Orthorhombic TmHoMnB2 from first principles

The starting structure is that of Tm2ReC2 (Pnma), with the Tm on one of its sites replaced by Ho, Re replaced by Mn, and C replaced by B.

Method
VASP relaxed the atoms and the lattice in PBE, with PBE PAW potentials (B, Mn_pv, Ho_3, Tm_3), a 520 eV cutoff, Gaussian smearing of 0.1 eV and 4×5×3 k-points along the computed cell's own vectors. The spins are collinear and spin–orbit coupling is left out, so no moment has an orbital part. An atom's moment is the part within a sphere round it, so the atoms' moments needn't add up to the cell's. In a test, such moments on V to Ni lay typically 0.2 to 0.4 μB from measured ordered moments. In a test, a search of spin orders like the one below ended with antiparallel spins for three in four known antiferromagnets, and with parallel ones for seven in eight ferromagnets.

Computing times, on virtual CPUs of a shared Intel Xeon server
Method | k-points | Work | Runs | Total CPU time
PBE (VASP) | 4×5×3 | 1 cell of 20 atoms, relaxed | 5 | 4.6 h
A total includes any relaxation, mostly from another method's geometry, and further runs for band edges, spin states, other properties or references, whose cells and meshes can differ.

The 4f electrons of Ho are frozen in the core, as in Ho³⁺, so no computed moment includes theirs. By Hund's rules the free ion has 10 μB, from spin and orbit together, and a crystal's field can lower that. The 4f electrons of Tm are frozen in the core, as in Tm³⁺, so no computed moment includes theirs. By Hund's rules the free ion has 7 μB, from spin and orbit together, and a crystal's field can lower that. The PBE formation energy is against the pure elements, each relaxed by the same method, and has no fitted corrections. In a test on known compounds, such values lay typically 0.05 eV per atom from measured enthalpies, and over 0.18 in one case of ten. It doesn't show whether the crystal is stable against other compounds.

Structure
The crystal is orthorhombic (Pnma). Its 20-atom cell in POSCAR format:
TmHoMnB2
1.0
6.5077 0 0
0 5.124 0
0 0 10.1247
B Mn Ho Tm
8 4 4 4
Direct
0.5368 0.25 0.243
0.0368 0.25 0.257
0.4632 0.75 0.757
0.9632 0.75 0.743
0.2008 0.25 0.9653
0.7008 0.25 0.5347
0.7992 0.75 0.0347
0.2992 0.75 0.4653
0.7721 0.25 0.3557
0.2721 0.25 0.1443
0.2279 0.75 0.6443
0.7279 0.75 0.8557
0.3004 0.25 0.4512
0.8004 0.25 0.0488
0.6996 0.75 0.5488
0.1996 0.75 0.9512
0.98 0.25 0.7272
0.48 0.25 0.7728
0.02 0.75 0.2728
0.52 0.75 0.2272

Spin moments in μB, without the 4f electrons of Ho and Tm, in the same order of atoms:
PBE: −0.07 −0.07 −0.07 −0.07 −0.04 −0.04 −0.04 −0.04 0.84 0.84 0.84 0.84 −0.06 −0.06 −0.06 −0.06 −0.03 −0.03 −0.03 −0.03

Results
Property | Method and value
Net spin moment of the 20-atom cell, without the 4f electrons of Ho and Tm | PBE gives 2.71 μB
Formation energy | PBE gives −0.101 eV/atom
Volume | PBE gives 16.88 Å³ per atom

In PBE the state given has parallel spins, and no gap or one of under 0.1 eV. Its spins started with sizes of 4 μB on Mn. The crystal was first relaxed from a start with parallel spins, and two other patterns of signs were then tried at that geometry. The first state is the one given. The nearest other had antiparallel spins that cancel, and lay 6 meV per atom of Mn above it. So small a difference leaves the true order open. The relaxation kept the symmetry of the atoms and their starting spins. Any distortions of under 0.02 Å were then averaged out.